Relaxed structures: InAlO3

One point defect at a time was put into InAlO3: O vacancy (3-fold site); In-on-Al antisite; Al interstitial. The perfect cell has 30 atoms. Its lattice was held, and the atoms relaxed.

A neutral O vacancy (3-fold site) in InAlO3 (P63/mmc), 30-atom cell, relaxed in PBEsol (VASP):
{"group": "P-62m", "cell": {"a": 5.639, "c": 11.906}, "sites": [["Al", "3f", 0, 0.6652, 0], ["Al", "3g", 0, 0.3343, 0.5], ["In", "2e", 0, 0, 0.2466], ["In", "4h", "1/3", "2/3", 0.2519], ["O", "1a", 0, 0, 0], ["O", "2c", "1/3", "2/3", 0], ["O", "2d", "1/3", "2/3", 0.5], ["O", "6i", 0, 0.3269, 0.3424], ["O", "6i", 0, 0.6644, 0.1584]]}

A neutral In-on-Al antisite in InAlO3 (P63/mmc), 30-atom cell, relaxed in PBEsol (VASP):
{"group": "P-62m", "cell": {"a": 5.639, "c": 11.906}, "sites": [["Al", "2d", "1/3", "2/3", 0.5], ["Al", "3f", 0, 0.333, 0], ["In", "1b", 0, 0, 0.5], ["In", "6i", 0, 0.662, 0.245], ["O", "2e", 0, 0, 0.3281], ["O", "3f", 0, 0.6663, 0], ["O", "3g", 0, 0.6293, 0.5], ["O", "4h", "1/3", "2/3", 0.3379], ["O", "6i", 0, 0.3323, 0.1556]]}

A neutral Al interstitial in InAlO3 (P63/mmc), 30-atom cell, spin-polarized, relaxed in PBEsol (VASP):
31
Lattice="-4.8836 -2.8196 0 0 -5.6391 0 0 0 11.9061" pbc="T T T"
In -4.874 -8.442 0.017
In -3.266 -5.656 0.017
O -1.631 -4.651 1.034
O -0.044 -1.901 1.034
O -3.198 -1.913 1.094
O -3.261 -5.631 2.737
O -0.01 -5.638 2.737
Al -1.661 -4.85 2.809
Al -4.769 -4.595 2.809
Al -3.355 -7.462 2.913
O -1.608 -2.831 3.126
O -4.008 -7.085 4.618
O -1.629 -4.942 4.663
O -4.674 -4.577 4.663
Al -0.789 -3.304 4.71
In -3.185 -5.635 6.024
In -4.851 -2.883 6.024
In -1.851 -2.691 6.769
O -4.716 -6.676 7.205
O -1.59 -6.239 7.283
O -3.532 -3.962 7.283
O -1.673 -2.794 8.929
Al -4.822 -6.615 9.029
Al -1.627 -6.465 9.1
Al -3.354 -3.817 9.1
O -4.877 -8.447 9.161
O -3.262 -5.651 9.161
O -3.246 -3.759 10.898
O -0.032 -3.741 10.861
O -1.623 -0.949 10.898
In -1.633 -2.816 11.884
